Relaxed structures from a DFT study of vanadium (V, which isn't a vacancy) on Ge's site in GeTe (R3m)

They can include metastable forms and reference structures, such as a clean host or a free molecule. Learned potentials proposed many of the starting structures, and made any amorphous part.

A periodic cell (Ge24Te25V, charge +3), relaxed in r2SCAN+rVV10 with forces of up to 0.11 eV/Å left:
50
Lattice="0 0 -10.8076 10.4285 6.0209 -3.6025 0 -12.0418 -3.6025" pbc="T T T"
Ge 8.341 -4.854 -14.41
Ge 10.408 -1.192 -14.409
Te 0.039 -9.823 -13.232
Te 8.555 4.938 -13.137
Te 2.099 -6.068 -12.96
Te 6.306 1.228 -12.965
Te 6.296 -6.03 -12.911
Te 4.217 -2.441 -12.947
Te 8.372 -2.425 -12.902
Ge 2.031 -3.653 -10.871
Ge 6.147 -3.584 -10.924
Ge 4.179 0.04 -10.886
Ge 4.139 -7.235 -10.818
Ge 10.411 -3.6 -10.821
Ge 8.284 -0.002 -10.843
Ge 6.221 3.588 -10.838
Ge 10.4 3.63 -10.809
Te 1.945 -1.086 -9.634
Te 4.168 -4.789 -9.364
Te 6.226 -1.173 -9.358
Te 4.196 2.419 -9.358
Te 2.089 -8.454 -9.297
Te 0.023 -4.827 -9.329
Te 8.357 2.442 -9.31
Te 8.43 -4.845 -9.234
Ge 6.274 -6.008 -7.264
Ge 8.285 -2.444 -7.267
Ge 10.402 1.098 -7.313
Ge 2.077 -6.015 -7.225
Ge 4.176 -2.435 -7.204
Ge 2.043 1.171 -7.193
Ge 6.237 1.174 -7.217
Ge 8.318 4.799 -7.232
Te 4.221 -7.199 -5.761
Te 8.367 -0.019 -5.758
Te 0.001 -7.175 -5.739
Te 2.091 -3.588 -5.699
Te 6.264 -3.594 -5.724
Te 0.004 0 -5.67
Te 4.158 0.009 -5.69
Te 6.268 3.615 -5.712
Ge 2.131 -8.446 -3.682
Ge 4.245 2.447 -3.716
Ge 8.362 2.41 -3.662
Ge 4.144 -4.876 -3.641
Ge 2.082 -1.228 -3.621
Ge 6.262 -1.223 -3.617
Te 2.04 1.176 -2.1
Te 0.021 -2.329 -2.036
V 0.025 0.014 -0.394

A periodic cell (Ge24Te25V, charge +1, net moment 2 μB), relaxed in r2SCAN+rVV10 with forces of up to 0.14 eV/Å left:
50
Lattice="0 0 -10.8076 10.4285 6.0209 -3.6025 0 -12.0418 -3.6025" pbc="T T T"
Ge 8.327 -4.856 -14.444
Ge 10.393 -1.172 -14.418
Te 0.036 -9.721 -13.108
Te 4.209 -2.406 -12.953
Te 6.295 1.231 -12.956
Te 8.447 4.873 -13.037
Te 2.113 -6.04 -12.948
Te 6.286 -6.023 -12.919
Te 8.361 -2.402 -12.924
Ge 2.055 -3.63 -10.855
Ge 6.155 -3.586 -10.893
Ge 10.407 -3.621 -10.858
Ge 4.16 -0.015 -10.87
Ge 4.147 -7.261 -10.846
Ge 8.308 -0.007 -10.85
Ge 6.239 3.598 -10.842
Ge 10.389 3.619 -10.843
Te 2.035 -1.139 -9.508
Te 4.178 -4.796 -9.354
Te 4.196 2.415 -9.355
Te 2.1 -8.438 -9.326
Te 0.029 -4.805 -9.332
Te 8.409 -4.806 -9.298
Te 6.257 -1.178 -9.344
Te 8.356 2.432 -9.316
Ge 8.317 -2.435 -7.25
Ge 10.401 1.1 -7.287
Ge 2.081 -6.025 -7.238
Ge 6.254 -6.041 -7.246
Ge 4.186 -2.459 -7.215
Ge 2.055 1.18 -7.235
Ge 6.221 1.19 -7.246
Ge 8.33 4.81 -7.237
Te 4.215 -7.211 -5.752
Te 0.029 -7.198 -5.744
Te 2.104 -3.605 -5.722
Te 6.284 -3.598 -5.727
Te 0.013 0.006 -5.715
Te 4.178 0.009 -5.722
Te 8.367 -0.011 -5.748
Te 6.277 3.619 -5.718
Ge 2.074 -8.441 -3.663
Ge 2.065 -1.217 -3.657
Ge 4.202 2.422 -3.697
Ge 4.15 -4.851 -3.65
Ge 6.253 -1.213 -3.631
Ge 8.328 2.409 -3.645
Te 0.041 -2.36 -2.097
Te 2.065 1.191 -2.144
V -0.001 -0.004 -0.323

A periodic cell (Ge24Te25V, charge -1, net moment 4 μB), relaxed in r2SCAN+rVV10 with forces of up to 0.14 eV/Å left:
50
Lattice="0 0 -10.8076 10.4285 6.0209 -3.6025 0 -12.0418 -3.6025" pbc="T T T"
Ge 8.33 -4.864 -14.474
Ge 10.386 -1.175 -14.468
Te 0.033 -9.672 -13.052
Te 2.108 -6.028 -12.964
Te 6.282 1.222 -12.956
Te 8.43 4.863 -13.009
Te 6.276 -6.017 -12.943
Te 4.22 -2.403 -12.915
Te 8.363 -2.407 -12.945
Ge 4.143 -7.277 -10.865
Ge 2.085 -3.627 -10.851
Ge 6.185 -3.605 -10.859
Ge 10.401 -3.62 -10.853
Ge 4.147 -0.032 -10.868
Ge 8.326 -0.016 -10.877
Ge 10.381 3.62 -10.865
Ge 6.24 3.598 -10.835
Te 2.072 -1.164 -9.455
Te 6.262 -1.185 -9.362
Te 2.107 -8.438 -9.334
Te 0.024 -4.804 -9.342
Te 4.188 -4.789 -9.32
Te 8.42 -4.827 -9.29
Te 4.204 2.422 -9.308
Te 8.358 2.421 -9.335
Ge 4.177 -2.467 -7.266
Ge 10.404 1.139 -7.257
Ge 2.066 1.185 -7.258
Ge 6.204 1.195 -7.262
Ge 8.344 4.815 -7.262
Ge 6.238 -6.057 -7.241
Ge 2.068 -6.025 -7.244
Ge 8.33 -2.418 -7.246
Te 0.028 -7.19 -5.703
Te 4.199 -7.22 -5.749
Te 2.1 -3.602 -5.743
Te 6.277 -3.607 -5.736
Te 0.015 0.009 -5.716
Te 4.18 0.013 -5.727
Te 8.377 -0.004 -5.723
Te 6.266 3.612 -5.729
Ge 2.054 -8.44 -3.659
Ge 4.152 -4.832 -3.675
Ge 2.062 -1.225 -3.653
Ge 4.202 2.422 -3.739
Ge 6.254 -1.223 -3.642
Ge 8.309 2.4 -3.643
Te 0.028 -2.333 -2.084
Te 2.056 1.186 -2.142
V 0.011 0.006 -0.26

A periodic cell (Ge24Te25V, charge -3), relaxed in r2SCAN+rVV10:
50
Lattice="0 0 -10.8076 10.4285 6.0209 -3.6025 0 -12.0418 -3.6025" pbc="T T T"
Te 8.438 -7.152 -16.685
Ge 8.349 -4.862 -14.512
Ge 6.258 -1.216 -14.404
Te 0.046 -9.708 -12.985
Te 6.236 1.215 -12.956
Te 10.409 1.228 -12.988
Te 4.173 -9.598 -12.945
Te 2.075 -5.984 -12.95
Te 6.236 -6.035 -12.94
Te 10.427 -6.018 -12.921
Te 4.223 -2.413 -12.898
Te 8.357 -2.437 -12.95
Ge 0.018 -7.165 -10.916
Ge 4.131 -7.25 -10.903
Ge 8.329 -7.212 -10.95
Ge 4.166 0 -10.912
Ge 8.329 0.037 -10.9
Ge 6.249 3.607 -10.86
Ge 6.357 -3.648 -10.803
Ge 2.109 -3.544 -10.817
Te 1.964 -1.095 -9.462
Te 4.175 -4.801 -9.359
Te 6.256 -1.197 -9.403
Te 10.408 -1.179 -9.351
Te 2.046 -8.438 -9.299
Te 6.188 -8.44 -9.318
Te 8.318 2.421 -9.333
Te 8.549 -4.965 -9.231
Ge -0.001 -9.604 -7.346
Ge 4.158 -9.607 -7.3
Ge 6.338 -6.031 -7.277
V 10.357 -5.918 -7.339
Ge 8.475 -2.517 -7.252
Ge 0.001 -2.372 -7.295
Ge 4.192 -2.408 -7.292
Ge 2.124 1.222 -7.263
Ge 6.241 1.229 -7.293
Ge 2.098 -6.012 -7.239
Ge 10.394 1.305 -7.16
Te 2.08 -3.569 -5.782
Te 6.24 -3.616 -5.752
Te 4.148 -7.205 -5.7
Te 4.149 0.009 -5.694
Te 8.36 0.059 -5.733
Te 10.409 3.805 -5.678
Te 1.841 -10.965 -5.633
Ge 2.089 -8.36 -3.693
Ge 4.214 -4.808 -3.707
Ge 2.151 -1.188 -3.708
Ge 8.35 2.462 -3.743

A periodic cell (Ge24Te25V, charge -3, net moment 4 μB), relaxed in r2SCAN+rVV10 with forces of up to 0.12 eV/Å left:
50
Lattice="0 0 -10.8076 10.4285 6.0209 -3.6025 0 -12.0418 -3.6025" pbc="T T T"
Te 10.396 -3.697 -16.563
Ge 8.417 -4.779 -14.563
Te 8.381 4.837 -12.996
Te 2.031 -6.065 -12.875
Te 6.212 -6.056 -12.881
Te 8.301 -2.453 -12.863
Te 4.147 -2.438 -12.863
Te 6.222 1.17 -12.878
Te 10.385 1.177 -12.874
Ge 6.235 -3.542 -10.965
Ge 8.382 0.043 -10.97
Ge 4.201 -7.206 -10.928
Ge 0.027 -7.135 -10.941
Ge 2.158 -3.564 -10.925
Ge 4.231 -0.016 -10.94
Ge 6.239 3.595 -10.832
Te 2 -1.194 -9.364
Te 2.052 -8.458 -9.263
Te 4.132 -4.823 -9.254
Te 6.196 -1.237 -9.271
Te 10.394 -1.214 -9.262
Te 4.138 2.387 -9.282
Te 8.294 2.382 -9.278
Te 10.396 5.998 -9.269
Te 8.314 -4.86 -9.241
V 10.41 -6.03 -7.45
Ge 0.079 -2.371 -7.36
Ge 8.445 4.873 -7.369
Ge 0.034 -9.635 -7.284
Ge 2.142 -5.972 -7.306
Ge 6.273 -6.003 -7.31
Ge 4.264 -2.438 -7.34
Ge 8.428 -2.385 -7.32
Ge 2.133 1.226 -7.288
Ge 6.294 1.215 -7.326
Te 4.131 -7.24 -5.673
Te 2.031 -3.628 -5.659
Te 6.214 -3.641 -5.668
Te 4.13 -0.017 -5.661
Te 8.317 -0.034 -5.651
Te 6.198 3.578 -5.659
Te 10.377 3.608 -5.638
Ge 4.287 2.471 -3.857
Ge 0.054 -4.878 -3.754
Ge 4.235 -4.811 -3.768
Ge 2.108 -8.377 -3.737
Ge 2.104 -1.178 -3.679
Ge 6.331 -1.187 -3.704
Ge 8.367 2.403 -3.71
Te 1.963 1.131 -2.002

A periodic cell (Ge24Te25V, net moment 3 μB), relaxed in r2SCAN+rVV10 with forces of up to 0.15 eV/Å left:
50
Lattice="0 0 -10.8076 10.4285 6.0209 -3.6025 0 -12.0418 -3.6025" pbc="T T T"
Ge 8.323 -4.861 -14.462
Ge 10.388 -1.171 -14.44
Te 0.04 -9.691 -13.062
Te 2.106 -6.037 -12.956
Te 6.281 1.218 -12.955
Te 8.429 4.864 -13.019
Te 6.272 -6.021 -12.941
Te 4.2 -2.404 -12.948
Te 8.358 -2.411 -12.942
Ge 6.189 -3.591 -10.86
Ge 10.41 -3.623 -10.861
Ge 4.165 -0.024 -10.86
Ge 8.314 -0.006 -10.864
Ge 10.384 3.619 -10.859
Ge 4.153 -7.263 -10.847
Ge 2.086 -3.606 -10.844
Ge 6.237 3.596 -10.837
Te 2.064 -1.15 -9.462
Te 6.257 -1.183 -9.351
Te 2.103 -8.433 -9.328
Te 0.027 -4.803 -9.342
Te 4.189 -4.793 -9.329
Te 8.395 -4.827 -9.326
Te 4.195 2.417 -9.327
Te 8.35 2.417 -9.337
Ge 10.416 1.134 -7.254
Ge 8.334 4.81 -7.269
Ge 2.077 -6.024 -7.239
Ge 6.246 -6.048 -7.236
Ge 4.183 -2.463 -7.242
Ge 8.352 -2.425 -7.241
Ge 2.072 1.191 -7.248
Ge 6.221 1.199 -7.25
Te 4.197 -7.219 -5.75
Te 0.022 -7.206 -5.735
Te 2.097 -3.601 -5.74
Te 6.281 -3.603 -5.738
Te 0.01 0.004 -5.733
Te 4.182 0.008 -5.727
Te 8.374 -0.004 -5.73
Te 6.269 3.613 -5.729
Ge 2.063 -8.432 -3.654
Ge 4.153 -4.845 -3.664
Ge 2.066 -1.214 -3.663
Ge 4.191 2.414 -3.699
Ge 6.254 -1.216 -3.636
Ge 8.32 2.406 -3.633
Te 0.019 -2.36 -2.125
Te 2.054 1.184 -2.141
V 0.005 -0.001 -0.272

A periodic cell (Ge24Te25V, charge +2, net moment 1 μB), relaxed in r2SCAN+rVV10 with forces of up to 0.16 eV/Å left:
50
Lattice="0 0 -10.8076 10.4285 6.0209 -3.6025 0 -12.0418 -3.6025" pbc="T T T"
Ge 8.335 -4.85 -14.432
Ge 10.4 -1.175 -14.405
Te 0.033 -9.739 -13.136
Te 8.492 4.894 -13.059
Te 2.102 -6.053 -12.955
Te 4.206 -2.421 -12.954
Te 6.297 1.236 -12.965
Te 6.291 -6.026 -12.917
Te 8.355 -2.41 -12.908
Ge 2.048 -3.632 -10.872
Ge 6.144 -3.585 -10.916
Ge 4.161 0.005 -10.877
Ge 4.138 -7.255 -10.822
Ge 10.401 -3.623 -10.837
Ge 8.305 0.006 -10.845
Ge 6.243 3.603 -10.847
Ge 10.402 3.625 -10.829
Te 2.015 -1.135 -9.545
Te 6.238 -1.177 -9.356
Te 4.203 2.424 -9.371
Te 2.084 -8.446 -9.306
Te 0.026 -4.808 -9.329
Te 4.168 -4.8 -9.349
Te 8.386 -4.825 -9.278
Te 8.361 2.439 -9.318
Ge 6.278 -6.026 -7.254
Ge 8.319 -2.439 -7.261
Ge 10.401 1.095 -7.305
Ge 2.088 -6.025 -7.235
Ge 4.191 -2.449 -7.201
Ge 2.052 1.178 -7.22
Ge 6.22 1.184 -7.222
Ge 8.328 4.807 -7.235
Te 4.224 -7.209 -5.764
Te 0.012 -7.192 -5.745
Te 2.098 -3.605 -5.709
Te 6.281 -3.598 -5.726
Te 0.006 0.002 -5.7
Te 4.166 0.003 -5.704
Te 8.359 -0.015 -5.745
Te 6.268 3.617 -5.702
Ge 2.082 -8.445 -3.669
Ge 4.242 2.444 -3.72
Ge 8.351 2.417 -3.66
Ge 4.16 -4.861 -3.644
Ge 2.059 -1.224 -3.642
Ge 6.257 -1.207 -3.631
Te 0.018 -2.374 -2.09
Te 2.062 1.187 -2.129
V 0.016 0.001 -0.365

A periodic cell (Ge49Te50V, charge +1, net moment 2 μB), relaxed in r2SCAN+rVV10:
100
Lattice="10.4285 -6.0209 -7.205 0 12.0418 -7.205 10.4285 6.0209 7.205" pbc="T T T"
Ge 10.433 3.59 -10.889
Ge 8.346 7.16 -10.885
Ge 12.522 7.16 -10.883
Te 10.429 -1.153 -9.407
Te 8.349 2.466 -9.4
Te 12.508 2.467 -9.402
Te 6.258 6.068 -9.395
Te 10.429 6.08 -9.383
Te 14.603 6.069 -9.394
Te 4.176 9.687 -9.395
Te 8.336 9.671 -9.385
Te 12.523 9.671 -9.382
Te 16.682 9.688 -9.395
Ge 10.435 1.141 -7.272
Ge 8.358 4.763 -7.268
Ge 12.506 4.764 -7.267
Ge 6.269 8.385 -7.265
Ge 10.432 8.358 -7.259
Ge 14.601 8.387 -7.268
Ge 4.169 11.985 -7.236
Ge 8.344 11.997 -7.229
Ge 12.524 11.997 -7.23
Ge 16.692 11.986 -7.238
Te 10.423 -3.647 -5.954
Te 1.966 10.948 -5.901
Te 18.885 10.948 -5.9
Te 8.349 0.031 -5.797
Te 12.509 0.029 -5.796
Te 6.24 3.65 -5.776
Te 10.429 3.651 -5.799
Te 14.62 3.652 -5.777
Te 4.164 7.288 -5.797
Te 8.34 7.266 -5.79
Te 12.517 7.269 -5.794
Te 16.694 7.284 -5.797
Te 6.242 10.894 -5.768
Te 14.614 10.894 -5.769
Te 10.431 10.893 -5.749
Ge 6.271 -1.272 -3.662
Ge 14.596 -1.273 -3.662
Ge 4.244 2.384 -3.684
Ge 16.618 2.387 -3.687
Ge 2.094 5.973 -3.67
Ge 18.777 5.974 -3.672
Ge 4.179 9.589 -3.671
Ge 16.689 9.589 -3.672
Ge 10.436 13.118 -3.679
Ge 6.266 13.196 -3.659
Ge 14.607 13.195 -3.66
Ge 10.435 -1.227 -3.622
Ge 8.345 2.358 -3.633
Ge 12.519 2.36 -3.636
Ge 6.257 5.986 -3.645
Ge 10.433 5.964 -3.646
Ge 14.608 5.986 -3.648
Ge 8.346 9.568 -3.641
Ge 12.522 9.571 -3.64
Te 10.429 1.241 -2.179
Te 6.256 1.253 -2.172
Te 14.598 1.255 -2.175
Te 4.173 4.867 -2.193
Te 8.34 4.861 -2.18
Te 12.519 4.862 -2.182
Te 16.685 4.869 -2.197
Te 6.241 8.48 -2.169
Te 10.431 8.468 -2.17
Te 14.618 8.481 -2.168
Te 8.352 12.082 -2.19
Te 12.512 12.084 -2.189
Te 2.03 1.205 -2.14
Te 18.822 1.204 -2.136
Te 10.426 15.795 -2.143
Ge 2.09 3.581 -0.065
Ge 14.617 3.551 -0.051
Ge 18.775 3.586 -0.067
Ge 10.436 10.792 -0.055
Ge 6.253 3.549 -0.048
Ge 10.436 3.567 -0.035
Ge 4.18 7.171 -0.048
Ge 8.346 7.166 -0.042
Ge 12.521 7.167 -0.041
Ge 16.688 7.173 -0.047
Ge 6.274 10.784 -0.044
Ge 14.597 10.782 -0.044
Ge 8.357 14.424 -0.048
Ge 12.508 14.428 -0.045
Te 4.161 2.461 1.426
Te 8.336 2.468 1.426
Te 12.528 2.469 1.427
Te 16.697 2.462 1.426
Te 6.258 6.068 1.432
Te 10.429 6.066 1.425
Te 14.6 6.069 1.434
Te 8.366 9.673 1.431
Te 12.495 9.671 1.432
Te 10.429 13.302 1.421
Ge 8.333 4.766 3.543
Ge 12.533 4.765 3.545
Ge 10.431 8.365 3.569
V 10.422 6.052 6.832

A periodic cell (Ge49Te50V, net moment 3 μB), relaxed in r2SCAN+rVV10:
100
Lattice="10.4285 -6.0209 -7.205 0 12.0418 -7.205 10.4285 6.0209 7.205" pbc="T T T"
Ge 10.436 3.591 -10.887
Ge 12.524 7.15 -10.879
Ge 8.348 7.156 -10.882
Te 10.434 -1.145 -9.391
Te 8.341 2.478 -9.392
Te 12.517 2.474 -9.397
Te 6.26 6.069 -9.386
Te 10.428 6.081 -9.379
Te 14.607 6.073 -9.385
Te 4.177 9.696 -9.382
Te 8.341 9.677 -9.376
Te 12.527 9.672 -9.375
Te 16.688 9.693 -9.38
Ge 10.438 1.142 -7.271
Ge 8.356 4.759 -7.26
Ge 12.515 4.76 -7.26
Ge 6.274 8.383 -7.257
Ge 14.605 8.383 -7.254
Ge 10.438 8.37 -7.245
Ge 4.164 11.972 -7.23
Ge 8.343 11.987 -7.235
Ge 12.533 11.987 -7.236
Ge 16.704 11.975 -7.234
Te 10.426 -3.618 -5.911
Te 1.996 10.941 -5.853
Te 18.862 10.943 -5.854
Te 8.354 0.041 -5.789
Te 12.512 0.039 -5.788
Te 6.244 3.656 -5.775
Te 10.43 3.66 -5.789
Te 14.621 3.658 -5.774
Te 4.17 7.289 -5.785
Te 8.348 7.27 -5.78
Te 12.518 7.27 -5.778
Te 16.698 7.288 -5.789
Te 6.244 10.892 -5.764
Te 14.616 10.89 -5.766
Te 10.434 10.898 -5.743
Ge 4.221 2.365 -3.653
Ge 16.65 2.368 -3.655
Ge 2.092 5.977 -3.658
Ge 10.437 5.965 -3.653
Ge 18.786 5.981 -3.655
Ge 4.183 9.595 -3.665
Ge 16.687 9.592 -3.665
Ge 6.266 13.2 -3.653
Ge 10.435 13.154 -3.65
Ge 14.61 13.201 -3.655
Ge 6.275 -1.272 -3.649
Ge 14.603 -1.272 -3.649
Ge 10.44 -1.231 -3.618
Ge 8.344 2.358 -3.64
Ge 12.526 2.359 -3.643
Ge 6.267 5.976 -3.639
Ge 14.612 5.981 -3.641
Ge 8.35 9.581 -3.636
Ge 12.524 9.581 -3.634
Te 2.016 1.224 -2.169
Te 18.845 1.226 -2.169
Te 6.268 1.257 -2.163
Te 10.43 1.25 -2.178
Te 14.595 1.26 -2.167
Te 4.176 4.87 -2.181
Te 8.348 4.862 -2.179
Te 12.518 4.863 -2.184
Te 16.687 4.869 -2.183
Te 6.245 8.48 -2.16
Te 10.43 8.476 -2.17
Te 14.617 8.482 -2.16
Te 8.344 12.096 -2.177
Te 12.517 12.097 -2.177
Te 10.43 15.801 -2.146
Ge 6.248 3.554 -0.051
Ge 14.626 3.55 -0.055
Ge 18.782 3.585 -0.051
Ge 10.437 10.79 -0.053
Ge 2.09 3.583 -0.047
Ge 10.439 3.562 -0.037
Ge 4.181 7.177 -0.047
Ge 8.345 7.171 -0.046
Ge 12.528 7.169 -0.046
Ge 16.693 7.179 -0.047
Ge 6.276 10.782 -0.046
Ge 14.602 10.78 -0.045
Ge 8.358 14.431 -0.027
Ge 12.52 14.433 -0.025
Te 4.165 2.464 1.434
Te 8.335 2.464 1.422
Te 12.529 2.464 1.423
Te 16.695 2.467 1.429
Te 6.259 6.078 1.433
Te 10.43 6.074 1.43
Te 14.604 6.071 1.435
Te 8.357 9.678 1.434
Te 12.506 9.677 1.433
Te 10.432 13.304 1.437
Ge 8.345 4.771 3.539
Ge 12.529 4.769 3.538
Ge 10.438 8.382 3.512
V 10.431 6.068 6.902

A periodic cell (Ge49Te50V, net moment 3 μB), relaxed in r2SCAN+rVV10:
100
Lattice="10.4285 -6.0209 -7.205 0 12.0418 -7.205 10.4285 6.0209 7.205" pbc="T T T"
Ge 10.431 3.628 -10.876
Ge 8.36 7.218 -10.872
Ge 12.506 7.218 -10.873
Te 10.433 -1.2 -9.395
Te 8.353 2.418 -9.392
Te 12.515 2.421 -9.393
Te 6.264 6.024 -9.392
Te 10.433 6.026 -9.385
Te 14.599 6.022 -9.39
Te 4.175 9.639 -9.395
Te 8.351 9.634 -9.391
Te 12.517 9.633 -9.391
Te 16.692 9.638 -9.395
Ge 10.434 1.2 -7.255
Ge 6.255 8.434 -7.258
Ge 14.611 8.435 -7.257
Ge 8.346 4.816 -7.248
Ge 12.521 4.816 -7.247
Ge 10.435 8.423 -7.245
Te 10.435 -3.707 -5.879
Te 2.018 10.884 -5.868
Te 18.854 10.886 -5.869
Te 8.352 -0.007 -5.783
Te 12.516 -0.007 -5.783
Te 6.248 3.608 -5.765
Te 10.434 3.614 -5.788
Te 14.622 3.61 -5.764
Te 4.171 7.237 -5.788
Te 8.344 7.229 -5.789
Te 12.525 7.228 -5.787
Te 16.696 7.239 -5.787
Te 6.251 10.843 -5.784
Te 14.618 10.844 -5.784
Te 10.435 10.858 -5.762
Ge 10.435 -1.198 -3.654
Ge 4.179 9.636 -3.657
Ge 16.687 9.634 -3.656
Ge 6.267 -1.208 -3.646
Ge 14.601 -1.209 -3.645
Ge 4.203 2.425 -3.641
Ge 8.35 2.414 -3.635
Ge 12.521 2.412 -3.636
Ge 16.669 2.424 -3.638
Ge 2.084 6.032 -3.645
Ge 6.259 6.027 -3.637
Ge 10.434 6.027 -3.644
Ge 14.611 6.026 -3.636
Ge 18.783 6.03 -3.647
Ge 8.342 9.634 -3.638
Ge 12.526 9.633 -3.637
Ge 6.25 13.248 -3.645
Ge 10.434 13.203 -3.645
Ge 14.616 13.248 -3.648
Te 2.016 1.163 -2.157
Te 6.264 1.212 -2.18
Te 10.435 1.197 -2.176
Te 14.607 1.211 -2.179
Te 18.856 1.161 -2.154
Te 4.178 4.824 -2.183
Te 8.347 4.825 -2.179
Te 12.523 4.824 -2.179
Te 16.693 4.822 -2.182
Te 6.251 8.44 -2.175
Te 10.435 8.435 -2.18
Te 14.616 8.437 -2.174
Te 8.348 12.041 -2.181
Te 12.521 12.04 -2.182
Te 10.436 15.736 -2.159
Ge 4.166 -0.014 -0.031
Ge 8.346 0.01 -0.034
Ge 12.522 0.011 -0.034
Ge 16.705 -0.015 -0.031
Ge 2.072 3.613 -0.033
Ge 6.25 3.61 -0.042
Ge 10.434 3.612 -0.044
Ge 14.616 3.609 -0.043
Ge 18.798 3.611 -0.031
Ge 4.179 7.224 -0.037
Ge 8.347 7.232 -0.043
Ge 12.518 7.231 -0.043
Ge 16.686 7.221 -0.036
Ge 6.268 10.84 -0.038
Ge 14.599 10.839 -0.038
Ge 10.434 10.857 -0.045
Ge 8.341 14.471 -0.028
Ge 12.527 14.472 -0.029
Te 4.172 2.41 1.424
Te 8.347 2.422 1.422
Te 12.521 2.424 1.423
Te 16.698 2.407 1.425
Te 6.267 6.024 1.424
Te 10.432 6.024 1.413
Te 14.597 6.023 1.422
Te 8.358 9.64 1.423
Te 12.511 9.639 1.424
Te 10.434 13.256 1.424
Ge 8.347 4.815 3.538
Ge 12.521 4.818 3.537
Ge 10.434 8.434 3.535
V 10.442 6.006 6.921

A periodic cell (Ge24Te25V, charge +1, net moment 2 μB), relaxed in HSE06:
50
Lattice="0 0 -10.8076 10.4285 6.0209 -3.6025 0 -12.0418 -3.6025" pbc="T T T"
Ge 8.329 -4.856 -14.448
Ge 10.397 -1.186 -14.428
Te 0.031 -9.698 -13.085
Te 4.204 -2.404 -12.952
Te 6.295 1.23 -12.965
Te 8.44 4.868 -13.029
Te 2.119 -6.039 -12.949
Te 6.284 -6.023 -12.929
Te 8.357 -2.4 -12.941
Ge 6.172 -3.594 -10.883
Ge 10.402 -3.629 -10.863
Ge 6.258 3.606 -10.851
Ge 4.15 -7.26 -10.842
Ge 2.058 -3.612 -10.84
Ge 4.146 -0.025 -10.845
Ge 8.314 -0.005 -10.845
Ge 10.388 3.614 -10.846
Te 2.043 -1.152 -9.485
Te 4.184 -4.808 -9.364
Te 4.202 2.425 -9.365
Te 2.104 -8.436 -9.339
Te 0.03 -4.806 -9.342
Te 8.419 -4.821 -9.321
Te 6.266 -1.173 -9.345
Te 8.359 2.427 -9.323
Ge 10.408 1.119 -7.279
Ge 2.075 -6.026 -7.232
Ge 6.271 -6.047 -7.228
Ge 4.175 -2.453 -7.224
Ge 8.335 -2.444 -7.237
Ge 2.048 1.181 -7.248
Ge 6.22 1.2 -7.238
Ge 8.337 4.81 -7.242
Te 4.215 -7.212 -5.761
Te 8.365 -0.002 -5.761
Te 0.022 -7.202 -5.748
Te 2.102 -3.606 -5.739
Te 6.286 -3.598 -5.738
Te 0.016 0.003 -5.728
Te 4.176 0.011 -5.741
Te 6.278 3.624 -5.72
V 10.421 6.017 -3.887
Ge 2.061 -1.224 -3.661
Ge 4.187 2.412 -3.678
Ge 2.054 -8.447 -3.642
Ge 4.151 -4.843 -3.641
Ge 6.248 -1.215 -3.631
Ge 8.329 2.427 -3.627
Te 0.039 -2.342 -2.115
Te 2.035 1.169 -2.14

A periodic cell (Ge24Te25V, net moment 3 μB), relaxed in HSE06:
50
Lattice="0 0 -10.8076 10.4285 6.0209 -3.6025 0 -12.0418 -3.6025" pbc="T T T"
Ge 8.32 -4.861 -14.46
Ge 10.397 -1.185 -14.451
Te 0.037 -9.69 -13.056
Te 2.114 -6.034 -12.959
Te 8.359 -2.407 -12.956
Te 6.287 1.215 -12.961
Te 8.431 4.862 -13.015
Te 6.262 -6.024 -12.949
Te 4.196 -2.407 -12.94
Ge 10.411 -3.623 -10.864
Ge 8.322 -0.007 -10.859
Ge 10.381 3.61 -10.858
Ge 4.154 -7.267 -10.841
Ge 2.08 -3.595 -10.83
Ge 6.199 -3.595 -10.85
Ge 4.157 -0.026 -10.841
Ge 6.248 3.602 -10.843
Te 2.054 -1.149 -9.455
Te 6.267 -1.18 -9.356
Te 2.103 -8.431 -9.334
Te 0.021 -4.813 -9.349
Te 4.184 -4.802 -9.34
Te 8.413 -4.839 -9.338
Te 4.2 2.423 -9.337
Te 8.348 2.411 -9.344
Ge 2.077 1.198 -7.251
Ge 8.337 4.81 -7.273
Ge 2.072 -6.022 -7.234
Ge 6.262 -6.047 -7.222
Ge 4.174 -2.454 -7.248
Ge 8.362 -2.432 -7.23
Ge 10.421 1.141 -7.246
Ge 6.219 1.206 -7.24
Te 4.198 -7.212 -5.757
Te 2.095 -3.601 -5.753
Te 0.016 -7.208 -5.738
Te 6.276 -3.602 -5.747
Te 0.015 0.003 -5.745
Te 4.18 0.01 -5.737
Te 8.37 -0.006 -5.738
Te 6.267 3.617 -5.731
V 10.426 6.02 -3.863
Ge 4.154 -4.834 -3.656
Ge 2.072 -1.219 -3.664
Ge 4.187 2.412 -3.686
Ge 2.057 -8.436 -3.639
Ge 6.25 -1.22 -3.633
Ge 8.325 2.418 -3.621
Te 0.02 -2.339 -2.133
Te 2.026 1.164 -2.139
